Crystal record: MgCd3SSe3 (P3m1)

MgCd3SSe3 was derived from MgZn3SSe3 (P3m1; itself made from ZnSe by substitution) by replacing Zn by Cd.

Structure relaxed by PBEsol in the program VASP. Also run on that structure: the hybrid HSE06 (VASP). Relaxed separately: the machine-learned potential PET-OMat-S.

Computing times, on virtual CPUs of a shared Intel Xeon server
Method | k-points | One run
PBEsol (VASP) | 12×12×3 | 3.4 min on 1 CPU
HSE06 (VASP) | 7×7×2 | 15 min on 16 CPUs
PET-OMat-S | n/a | under 1 s on 1 CPU
One run is the wall time to compute the 8-atom cell from scratch, at fixed geometry with those k-points, plus any analysis of its bands, orbitals and charges, which differs between methods.

The formation energy's elemental references include the S8 molecule.

The crystal is trigonal (P3m1). Its primitive cell in extended XYZ format, in Å:
8
Lattice="4.2417 0 0 -2.1208 3.6734 0 0 0 13.8033" pbc="T T T"
Mg 2.121 1.224 10.352
S 0 2.449 2.596
Cd 0 2.449 0.066
Cd 2.121 1.224 3.342
Cd 0 2.449 6.924
Se 2.121 1.224 5.989
Se 0 2.449 9.562
Se 2.121 1.224 12.931

Mg has 4 Se at 2.57 to 2.58 Å.

Property | PBEsol | HSE06 | PET-OMat-S
Band gap (eV) | 0.96 | 2.05 | n/a
Formation energy (eV/atom) | −0.734 | n/a | −0.783
Volume per atom (Å³) | 26.88 | n/a | 28.20
Bulk modulus (GPa) | 53 | n/a | 46
Harmonic-mean electron mass (m_e) | 0.105 | n/a | n/a
Harmonic-mean hole mass (m_e) | 0.28 | n/a | n/a
Shear modulus (GPa) | 15 | n/a | 16
Debye temperature from elasticity (K) | 198 | n/a | 204
Highest TO phonon at Γ (cm⁻¹) | 299 | n/a | 290

In PBEsol the gap is direct; the valence edge is mainly Se p; the conduction edge is mainly Cd s and Se s.

At 0 K, PBEsol finds no imaginary vibration at the zone centre.